Tetragonal ScHfMn4 from first principles

This crystal was built from ScZrCu4 (P4/mmm) by replacing Zr by Ti, then replacing Cu by Mn, then replacing Ti by Hf.

PBEsol: plane-wave DFT (VASP), gave the structure
PET-OMat-S: machine-learned potential, relaxed for itself

Computing times, on virtual CPUs of a shared Intel Xeon server
Method | k-points | One run
PBEsol (VASP) | 13×13×4 | 2.3 min on 2 CPUs
RPA@PBEsol (VASP) | n/a | 1.8 h on 16 CPUs
PET-OMat-S | n/a | under 1 s on 1 CPU
One run is the wall time to compute the 6-atom cell from scratch, at fixed geometry with those k-points, plus any analysis of its bands, orbitals and charges, which differs between methods. The RPA's time for a cell covers about twenty starts of its program, on the primitive cell and several k-meshes, which count as one run.

The properties listed below are for a state with no moment on Mn. The formation energy's elemental references include antiferromagnetic fcc Mn. The density of states is a broadened average over interpolated bands, and can be 20% or more from the value at the Fermi level itself.

Property | PBEsol | PET-OMat-S
Formation energy (eV/atom) | −0.002 | −0.015
Volume per atom (Å³) | 13.62 | 14.11
Bulk modulus (GPa) | n/a | 128
Density of states at E_F (states/eV per atom) | 1.27 | n/a

It has no band gap in PBEsol, and the states at the Fermi level are mainly Mn d.

At 0 K, PET-OMat-S finds no imaginary vibration in a supercell of 24 atoms. The RPA's numerical error is about 5 meV per atom in a crystal with a clear gap and 15 in one without (40 in a magnetic metal), or at times three times that, so it doesn't resolve smaller differences. Its formation energies count from magnetic elements whose own energies can be 0.1 to 0.2 eV per atom off. In RPA@PBEsol (VASP), at the PBEsol geometry and so with some strain energy, this crystal's formation energy from the elements is 0.063 eV/atom.

The crystal is tetragonal, P4/mmm (No. 123), with a = 2.818 Å, c = 10.292 Å. Its sites are Sc 1a (0, 0, 0); Mn 2g (0, 0, 0.3048), 2h (1/2, 1/2, 0.1971); Hf 1d (1/2, 1/2, 1/2).